Relaxed structures: Hf3N2

Films of Hf3N2 with (11-20) faces were cut to different thicknesses. Each has the bulk's composition, and bare surfaces. The in-plane lattice was held at the bulk's, and all atoms relaxed.

Hf3N2 (R-3m), relaxed in r2SCAN:
{"group": "R-3m", "cell": {"a": 3.209, "c": 23.308}, "sites": [["Hf", "3a", 0, 0, 0], ["Hf", "6c", 0, 0, 0.2204], ["N", "6c", 0, 0, 0.3879]]}

Hf3N2 (R-3m), relaxed in PBEsol:
{"group": "R-3m", "cell": {"a": 3.194, "c": 23.114}, "sites": [["Hf", "3a", 0, 0, 0], ["Hf", "6c", 0, 0, 0.221], ["N", "6c", 0, 0, 0.3889]]}

The (11-20) surface of Hf3N2 (R-3m), 6.4 Å film, relaxed in r2SCAN:
20
Lattice="7.9877 0.007 0 -1.2938 5.4051 0 0 0 17.7912" pbc="T T F"
Hf 2.227 1.245 6.517
Hf -0.647 2.703 6.513
Hf 4.467 4.167 6.517
N 6.499 0.66 6.629
N 0.195 4.752 6.629
Hf 4.971 1.292 8.038
N 0.849 2.06 8.037
N 5.845 3.352 8.037
Hf 1.723 4.12 8.038
Hf 0 0 8.125
Hf -0.647 2.703 9.666
N 6.492 0.65 9.754
Hf 2.37 1.417 9.754
Hf 4.324 3.995 9.754
N 0.202 4.762 9.754
N 0.842 2.05 11.162
N 5.852 3.362 11.162
Hf 0 0 11.278
Hf 5.114 1.464 11.274
Hf 1.58 3.948 11.274

The (11-20) surface of Hf3N2 (R-3m), 6.4 Å film, relaxed in PBEsol:
20
Lattice="7.9221 0.0002 0 -1.2877 5.38 0 0 0 17.7912" pbc="T T F"
Hf 2.223 1.246 6.541
Hf 4.411 4.134 6.541
N 6.429 0.647 6.616
Hf -0.644 2.69 6.577
N 0.206 4.733 6.616
N 0.862 2.052 8.044
N 5.773 3.328 8.044
Hf 0 0 8.12
Hf 4.944 1.28 8.06
Hf 1.69 4.1 8.06
N 6.417 0.638 9.747
Hf 2.334 1.41 9.731
Hf -0.644 2.69 9.671
Hf 4.3 3.97 9.731
N 0.218 4.742 9.747
Hf 0 0 11.214
N 0.85 2.043 11.175
N 5.785 3.337 11.175
Hf 5.055 1.444 11.25
Hf 1.579 3.936 11.25

The (11-20) surface of Hf3N2 (R-3m), 8.0 Å film, relaxed in r2SCAN:
25
Lattice="7.9877 0.007 0 -1.2938 5.4051 0 0 0 19.3883" pbc="T T F"
Hf 2.257 1.246 6.5
Hf 4.437 4.166 6.5
N 6.5 0.651 6.638
Hf -0.647 2.703 6.554
N 0.194 4.761 6.638
N 0.816 2.089 8.036
N 5.878 3.323 8.036
Hf 0 0 8.075
Hf 4.944 1.261 8.057
Hf 1.75 4.151 8.057
N 6.474 0.652 9.694
Hf 2.299 1.448 9.694
Hf -0.647 2.703 9.694
Hf 4.394 3.964 9.694
N 0.22 4.76 9.694
Hf 0 0 11.313
Hf 4.944 1.261 11.331
Hf 1.75 4.151 11.331
N 0.816 2.089 11.353
N 5.878 3.323 11.353
N 6.5 0.651 12.75
Hf -0.647 2.703 12.834
N 0.194 4.761 12.75
Hf 2.257 1.246 12.888
Hf 4.437 4.166 12.888

The (11-20) surface of Hf3N2 (R-3m), 8.0 Å film, relaxed in PBEsol:
25
Lattice="7.9221 0.0002 0 -1.2877 5.38 0 0 0 19.3883" pbc="T T F"
Hf 2.241 1.251 6.533
Hf 4.394 4.129 6.533
N 6.425 0.643 6.629
Hf -0.644 2.69 6.609
N 0.209 4.737 6.629
N 0.826 2.085 8.048
N 5.808 3.295 8.048
Hf 0 0 8.083
Hf 4.914 1.251 8.074
Hf 1.721 4.129 8.074
N 6.395 0.644 9.694
Hf 2.265 1.429 9.694
Hf -0.644 2.69 9.694
Hf 4.369 3.951 9.694
N 0.239 4.736 9.694
Hf 0 0 11.305
Hf 4.914 1.251 11.315
N 0.826 2.085 11.34
N 5.808 3.295 11.34
Hf 1.721 4.129 11.315
N 6.425 0.643 12.759
Hf -0.644 2.69 12.78
N 0.209 4.737 12.759
Hf 2.241 1.251 12.855
Hf 4.394 4.129 12.855

The (11-20) surface of Hf3N2 (R-3m), 9.6 Å film, relaxed in r2SCAN:
30
Lattice="7.9877 0.007 0 -1.2938 5.4051 0 0 0 20.9854" pbc="T T F"
Hf 2.228 1.259 6.5
Hf -0.647 2.703 6.525
Hf 4.466 4.154 6.5
N 6.499 0.645 6.628
N 0.195 4.767 6.628
Hf 4.947 1.262 8.038
N 0.813 2.087 8.05
N 5.881 3.325 8.05
Hf 1.746 4.15 8.038
Hf 0 0 8.096
N 6.503 0.636 9.695
Hf 2.327 1.473 9.709
Hf -0.647 2.703 9.656
Hf 4.367 3.939 9.709
N 0.19 4.776 9.695
Hf 0 0 11.329
Hf 5.014 1.237 11.276
N 0.837 2.074 11.291
N 5.857 3.339 11.291
Hf 1.68 4.175 11.276
N 6.528 0.622 12.936
Hf 2.393 1.448 12.947
Hf -0.647 2.703 12.89
Hf 4.301 3.964 12.947
N 0.166 4.79 12.936
N 0.842 2.065 14.357
N 5.852 3.347 14.357
Hf 0 0 14.461
Hf 5.113 1.451 14.486
Hf 1.581 3.961 14.486

The (11-20) surface of Hf3N2 (R-3m), 9.6 Å film, relaxed in PBEsol:
30
Lattice="7.9221 0.0002 0 -1.2877 5.38 0 0 0 20.9854" pbc="T T F"
Hf 2.212 1.266 6.53
Hf 4.422 4.114 6.53
N 6.425 0.635 6.626
Hf -0.644 2.69 6.578
N 0.209 4.745 6.626
Hf 0 0 8.107
Hf 4.919 1.249 8.062
N 0.825 2.08 8.064
N 5.809 3.3 8.064
Hf 1.715 4.131 8.062
N 6.43 0.623 9.693
Hf 2.293 1.459 9.709
Hf -0.644 2.69 9.66
Hf 4.342 3.921 9.709
N 0.204 4.757 9.693
Hf 0 0 11.326
Hf 4.986 1.231 11.276
N 0.848 2.067 11.293
N 5.787 3.313 11.293
Hf 1.649 4.149 11.276
N 6.453 0.61 12.921
Hf 2.359 1.441 12.923
Hf -0.644 2.69 12.878
Hf 4.275 3.939 12.923
N 0.181 4.77 12.921
Hf 0 0 14.407
N 0.853 2.055 14.36
N 5.781 3.325 14.36
Hf 5.066 1.424 14.455
Hf 1.568 3.956 14.455

The (11-20) surface of Hf3N2 (R-3m), 11.2 Å film, relaxed in r2SCAN:
35
Lattice="7.9877 0.007 0 -1.2938 5.4051 0 0 0 22.5824" pbc="T T F"
Hf 2.237 1.259 6.497
Hf -0.647 2.703 6.53
Hf 4.457 4.154 6.497
N 6.498 0.645 6.623
N 0.196 4.767 6.623
Hf 4.95 1.259 8.037
N 0.811 2.092 8.043
N 5.883 3.32 8.043
Hf 1.744 4.153 8.037
Hf 0 0 8.074
N 6.513 0.634 9.706
Hf 2.325 1.475 9.693
Hf -0.647 2.703 9.67
Hf 4.369 3.937 9.693
N 0.181 4.778 9.706
Hf 0 0 11.291
Hf 4.98 1.218 11.291
N 0.814 2.091 11.291
N 5.88 3.321 11.291
Hf 1.714 4.194 11.291
N 6.513 0.634 12.876
Hf 2.325 1.475 12.89
Hf -0.647 2.703 12.912
Hf 4.369 3.937 12.89
N 0.181 4.778 12.876
Hf 0 0 14.509
Hf 4.95 1.259 14.546
N 0.811 2.092 14.539
N 5.883 3.32 14.539
Hf 1.744 4.153 14.546
N 6.498 0.645 15.959
N 0.196 4.767 15.959
Hf 2.237 1.259 16.085
Hf -0.647 2.703 16.052
Hf 4.457 4.154 16.085

The (11-20) surface of Hf3N2 (R-3m), 11.2 Å film, relaxed in PBEsol:
35
Lattice="7.9221 0.0002 0 -1.2877 5.38 0 0 0 22.5824" pbc="T T F"
Hf 2.219 1.266 6.534
Hf 4.415 4.114 6.534
N 6.425 0.636 6.623
Hf -0.644 2.69 6.583
N 0.21 4.744 6.623
Hf 0 0 8.093
Hf 4.924 1.246 8.065
N 0.825 2.085 8.06
N 5.81 3.296 8.06
Hf 1.711 4.134 8.065
N 6.435 0.622 9.707
Hf 2.289 1.46 9.7
Hf -0.644 2.69 9.678
Hf 4.346 3.92 9.7
N 0.199 4.758 9.707
Hf 0 0 11.291
Hf 4.949 1.211 11.291
N 0.82 2.087 11.291
N 5.814 3.293 11.291
Hf 1.685 4.169 11.291
N 6.435 0.622 12.875
Hf 2.289 1.46 12.882
Hf -0.644 2.69 12.904
Hf 4.346 3.92 12.882
N 0.199 4.758 12.875
Hf 0 0 14.49
Hf 4.924 1.246 14.518
N 0.825 2.085 14.523
N 5.81 3.296 14.523
Hf 1.711 4.134 14.518
N 6.425 0.636 15.959
Hf 2.219 1.266 16.048
Hf -0.644 2.69 15.999
Hf 4.415 4.114 16.048
N 0.21 4.744 15.959
